Relaxed structures: Ti2NbAl9

In Ti2NbAl9, one Ti atom in 6 was replaced by Mn or Hf. All runs used one cell of 36 atoms, in which the atoms and the lattice relaxed.

Ti2NbAl9 (C2/m), relaxed in PBEsol:
{"group": "C2/m", "cell": {"a": 9.387, "b": 3.816, "c": 11.444, "beta": 114.03}, "sites": [["Al", "2d", 0, 0.5, 0.5], ["Al", "4i", 0.0023, 0.5, 0.1692], ["Al", "4i", 0.2484, 0.5, 0.7495], ["Al", "4i", 0.2496, 0, 0.5829], ["Al", "4i", 0.2497, 0, 0.9165], ["Nb", "2a", 0, 0, 0], ["Ti", "4i", 0.0012, 0, 0.334]]}

Mn substituting for Ti in Ti2NbAl9 (C2/m), 1 in 6, spin-polarized, relaxed in PBEsol:
36
Lattice="4.6596 5.7125 -0.0076 -4.6596 5.7125 0.0076 -4.6633 0 10.4392" pbc="T T T"
Nb 0.007 3.806 0.02
Nb 0.007 7.619 0.02
Al -2.716 3.807 0.884
Al 1.953 5.712 0.874
Al -2.716 7.618 0.884
Al -0.792 1.866 1.808
Al -0.767 5.712 1.768
Al -0.792 9.559 1.808
Al 1.177 3.803 2.62
Al -3.489 5.712 2.617
Al 1.177 7.622 2.62
Ti -1.545 3.83 3.484
Mn -6.209 5.712 3.484
Ti -1.545 7.595 3.484
Al 0.398 5.712 4.349
Al -4.267 3.803 4.35
Al -4.267 7.622 4.35
Al -2.307 1.859 5.178
Al -2.336 5.712 5.217
Al -2.307 9.566 5.178
Al -0.392 3.809 6.075
Al -5.061 5.712 6.081
Al -0.392 7.616 6.075
Ti -3.12 3.802 6.933
Ti -3.12 7.623 6.933
Ti 1.537 5.712 6.961
Al -5.844 3.813 7.822
Al -1.182 5.712 7.82
Al -5.844 7.612 7.822
Al -3.896 1.909 8.675
Al -3.896 5.712 8.672
Al -3.896 9.516 8.675
Al -1.946 3.809 9.568
Al -6.609 5.712 9.574
Al -1.946 7.616 9.568
Nb -0.005 5.712 10.427

Hf substituting for Ti in Ti2NbAl9 (C2/m), 1 in 6, relaxed in PBEsol:
36
Lattice="4.7105 5.7405 0.0058 -4.7105 5.7405 -0.0058 -4.6841 0 10.4794" pbc="T T T"
Al -2.741 3.829 0.863
Al 1.959 5.741 0.856
Al -2.741 7.652 0.863
Al -0.758 1.943 1.74
Al -0.758 9.538 1.74
Al -0.769 5.741 1.77
Al 1.186 3.816 2.617
Al -3.493 5.741 2.615
Al 1.186 7.665 2.617
Ti -1.553 3.82 3.499
Hf -6.265 5.741 3.497
Ti -1.553 7.661 3.499
Al -4.294 3.816 4.378
Al 0.383 5.741 4.38
Al -4.294 7.665 4.378
Al -2.343 5.741 5.243
Al -2.356 1.946 5.274
Al -2.356 9.535 5.274
Al -0.382 3.828 6.12
Al -5.081 5.741 6.13
Al -0.382 7.653 6.12
Ti -3.133 3.833 6.993
Ti 1.58 5.741 6.983
Ti -3.133 7.648 6.993
Al -5.881 3.824 7.857
Al -1.17 5.741 7.86
Al -5.881 7.657 7.857
Al -3.913 1.91 8.705
Al -3.913 5.741 8.707
Al -3.913 9.571 8.705
Al -1.94 3.826 9.603
Al -6.651 5.741 9.597
Al -1.94 7.655 9.603
Nb -4.683 3.831 10.467
Nb -9.393 5.741 10.472
Nb -4.683 7.65 10.467
